NbAg3 (P4/nmm)

NbAg3 was modelled from TiAg3 (P4/nmm) by replacing Ti by Hf, then replacing Hf by Nb.

We optimised the atoms and lattice with plane-wave r2SCAN in VASP, keeping the symmetry. For comparison we relaxed it with PBEsol (VASP).

Computing times, on virtual CPUs of a shared Intel Xeon server
Method | k-points | One run
r2SCAN (VASP) | 12×12×2 | not given
r2SCAN (GPAW) | 12×12×2 | 2.7 min on 8 CPUs
PBEsol (VASP) | 12×12×2 | not given
MS-B86bl (VASP) | 12×12×2 | not given
revTPSS (VASP) | 12×12×2 | not given
One run is the wall time to compute the 8-atom cell from scratch, at fixed geometry with those k-points, plus any analysis of its bands, orbitals and charges, which differs between methods.

A machine-learned potential finds that this structure, once disturbed, distorts and gains at least 16 meV per atom. The density of states is a broadened average over interpolated bands, and can be 20% or more from the value at the Fermi level itself.

The crystal is tetragonal (P4/nmm). Its primitive cell in POSCAR format:
NbAg3
1.0
2.8381 0 0
0 2.8381 0
0 0 17.3054
Nb Ag
2 6
Direct
0.5 0 0.0653
0 0.5 0.9347
0.5 0 0.3169
0 0.5 0.6831
0.5 0 0.5608
0 0.5 0.4392
0.5 0 0.8062
0 0.5 0.1938

Property | r2SCAN | PBEsol
Formation energy (eV/atom) | 0.062 | 0.053
Volume per atom (Å³) | 17.42 | 16.80
Density of states at E_F (states/eV per atom) | 0.48 | 0.50

It has no band gap in r2SCAN. The machine-learned potential MACE-MPA-0 has no result, as it relaxes the parent to another structure.

In r2SCAN it is unstable against its elements.